Ti6NiS2 (P-62m)

Ti6NiS2 was modelled from Ti6CoS2 (P-62m) by replacing Co by Ni.

How was it computed?
Structure relaxed by r2SCAN in the program VASP. Also run on that structure: RPA@r2SCAN (VASP). Relaxed separately: PBEsol (GPAW).

Computing times, on virtual CPUs of a shared Intel Xeon server
Method | k-points | One run
r2SCAN (VASP) | 6×6×11 | not given
r2SCAN (GPAW) | 6×6×11 | 4.6 min on 8 CPUs
PBEsol (GPAW) | 6×6×11 | 5.2 min on 2 CPUs
rMS-RPBEl (VASP) | 6×6×11 | not given
MS2 (VASP) | 6×6×11 | not given
RPA@r2SCAN (VASP) | n/a | not given
One run is the wall time to compute the 9-atom cell from scratch, at fixed geometry with those k-points, plus any analysis of its bands, orbitals and charges, which differs between methods. The RPA's time for a cell covers about twenty starts of its program, on the primitive cell and several k-meshes, which count as one run.

The properties listed below are for a state with no moment on Ni. The formation energy's elemental references include the S8 molecule. The RPA's numerical error is about 5 meV per atom in a crystal with a clear gap and 15 in one without, or at times three times that, so it doesn't resolve smaller differences. Its formation energies count from magnetic elements whose own energies can be 0.1 to 0.2 eV per atom off. The density of states is a broadened average over interpolated bands, and can be 20% or more from the value at the Fermi level itself.

What does the calculation predict?
Formation energy (eV/atom): r2SCAN gives −0.874, PBEsol gives −0.888, RPA@r2SCAN gives −0.832
Volume per atom (Å³): r2SCAN gives 14.49, PBEsol gives 14.07
Density of states at E_F (states/eV per atom): r2SCAN gives 0.50, PBEsol gives 0.54

It has no band gap in r2SCAN, and the states at the Fermi level are mainly Ti d.

What is known of its stability?
At 0 K, the machine-learned potential PET-OMat-S finds no imaginary vibration in a supercell of 18 atoms.

Where are the atoms?
data_Ti6NiS2
_symmetry_space_group_name_H-M 'P-62m'
_symmetry_Int_Tables_number 189
_cell_length_a 6.694
_cell_length_b 6.694
_cell_length_c 3.36
_cell_angle_alpha 90
_cell_angle_beta 90
_cell_angle_gamma 120
loop_
_atom_site_label
_atom_site_fract_x
_atom_site_fract_y
_atom_site_fract_z
S1 0.3333 0.6667 0.5
Ti1 0 0.4178 0
Ti2 0 0.7455 0.5
Ni1 0 0 0